Sn5SSe4 (I4/m)

This crystal was modelled from Pb5SSe4 (I4/m; itself made from PbSe by substitution) by replacing Pb by Sn.

Structure relaxed by PBEsol in the program GPAW. Relaxed separately: the machine-learned potential PET-OMat-S and r2SCAN (VASP).

Computing times, on virtual CPUs of a shared Intel Xeon server
Method | k-points | One run
PBEsol (GPAW) | 6×6×6 | 2.3 min on 6 CPUs
r2SCAN (VASP) | 6×6×6 | not given
HSE06 (VASP) | 6×6×6 | not given
PET-OMat-S | n/a | under 1 s on 1 CPU
One run is the wall time to compute the 10-atom cell from scratch, at fixed geometry with those k-points, plus any analysis of its bands, orbitals and charges, which differs between methods. HSE06 (VASP) takes its exact exchange from every second k-point along each axis.

The formation energy's elemental references include the S8 molecule.

data_Sn5SSe4
_symmetry_space_group_name_H-M 'I4/m'
_symmetry_Int_Tables_number 87
_cell_length_a 9.329
_cell_length_b 9.329
_cell_length_c 5.906
_cell_angle_alpha 90
_cell_angle_beta 90
_cell_angle_gamma 90
loop_
_atom_site_label
_atom_site_fract_x
_atom_site_fract_y
_atom_site_fract_z
S1 0 0 0.5
Se1 0.3007 0.0975 0
Sn1 0 0 0
Sn2 0.2066 0.4026 0

Property | PBEsol | PET-OMat-S | r2SCAN
Formation energy (eV/atom) | −0.441 | −0.433 | −0.402
Volume per atom (Å³) | 25.70 | 27.23 | 26.72
Bulk modulus (GPa) | n/a | 49 | n/a

It has no band gap in PBEsol.

At 0 K, PET-OMat-S finds it unstable, with imaginary vibration at the zone centre (down to 74i cm⁻¹).